Relaxed structures: CrIr3

In CrIr3, one Cr atom in 8 was replaced by Al, As or Pd. All runs used one cell of 32 atoms, in which the atoms and the lattice relaxed.

Al substituting for Cr in CrIr3 (Pm-3m), 1 in 8, spin-polarized, relaxed in PBEsol:
{"group": "Pm-3m", "cell": {"a": 7.56}, "sites": [["Al", "1a", 0, 0, 0], ["Cr", "1b", 0.5, 0.5, 0.5], ["Cr", "3c", 0, 0.5, 0.5], ["Cr", "3d", 0, 0, 0.5], ["Ir", "12i", 0, 0.2532, 0.2532], ["Ir", "12j", 0.2505, 0.2505, 0.5]]}

Al substituting for Cr in CrIr3 (Pm-3m), 1 in 8, spin-polarized, relaxed in r2SCAN (doubtful):
{"group": "Pm-3m", "cell": {"a": 7.616}, "sites": [["Al", "1a", 0, 0, 0], ["Cr", "1b", 0.5, 0.5, 0.5], ["Cr", "3c", 0, 0.5, 0.5], ["Cr", "3d", 0, 0, 0.5], ["Ir", "12i", 0, 0.2524, 0.2524], ["Ir", "12j", 0.2504, 0.2504, 0.5]]}

Al substituting for Cr in CrIr3 (Pm-3m), 1 in 8, spin-polarized, relaxed in HSE06 (doubtful):
{"group": "Pm-3m", "cell": {"a": 7.61}, "sites": [["Al", "1a", 0, 0, 0], ["Cr", "1b", 0.5, 0.5, 0.5], ["Cr", "3c", 0, 0.5, 0.5], ["Cr", "3d", 0, 0, 0.5], ["Ir", "12i", 0, 0.2519, 0.2519], ["Ir", "12j", 0.2501, 0.2501, 0.5]]}

As substituting for Cr in CrIr3 (Pm-3m), 1 in 8, spin-polarized, relaxed in PBEsol:
{"group": "Pm-3m", "cell": {"a": 7.571}, "sites": [["As", "1a", 0, 0, 0], ["Cr", "1b", 0.5, 0.5, 0.5], ["Cr", "3c", 0, 0.5, 0.5], ["Cr", "3d", 0, 0, 0.5], ["Ir", "12i", 0, 0.2549, 0.2549], ["Ir", "12j", 0.2506, 0.2506, 0.5]]}

As substituting for Cr in CrIr3 (Pm-3m), 1 in 8, spin-polarized, relaxed in r2SCAN (doubtful):
{"group": "Pm-3m", "cell": {"a": 7.627}, "sites": [["As", "1a", 0, 0, 0], ["Cr", "1b", 0.5, 0.5, 0.5], ["Cr", "3c", 0, 0.5, 0.5], ["Cr", "3d", 0, 0, 0.5], ["Ir", "12i", 0, 0.2542, 0.2542], ["Ir", "12j", 0.2506, 0.2506, 0.5]]}

As substituting for Cr in CrIr3 (Pm-3m), 1 in 8, spin-polarized, relaxed in HSE06 (doubtful):
{"group": "Pm-3m", "cell": {"a": 7.618}, "sites": [["As", "1a", 0, 0, 0], ["Cr", "1b", 0.5, 0.5, 0.5], ["Cr", "3c", 0, 0.5, 0.5], ["Cr", "3d", 0, 0, 0.5], ["Ir", "12i", 0, 0.2532, 0.2532], ["Ir", "12j", 0.2502, 0.2502, 0.5]]}

Pd substituting for Cr in CrIr3 (Pm-3m), 1 in 8, spin-polarized, relaxed in PBEsol:
{"group": "Pm-3m", "cell": {"a": 7.566}, "sites": [["Cr", "1b", 0.5, 0.5, 0.5], ["Cr", "3c", 0, 0.5, 0.5], ["Cr", "3d", 0, 0, 0.5], ["Ir", "12i", 0, 0.2537, 0.2537], ["Ir", "12j", 0.2503, 0.2503, 0.5], ["Pd", "1a", 0, 0, 0]]}

Pd substituting for Cr in CrIr3 (Pm-3m), 1 in 8, spin-polarized, relaxed in r2SCAN (doubtful):
{"group": "Pm-3m", "cell": {"a": 7.625}, "sites": [["Cr", "1b", 0.5, 0.5, 0.5], ["Cr", "3c", 0, 0.5, 0.5], ["Cr", "3d", 0, 0, 0.5], ["Ir", "12i", 0, 0.2527, 0.2527], ["Ir", "12j", 0.2505, 0.2505, 0.5], ["Pd", "1a", 0, 0, 0]]}
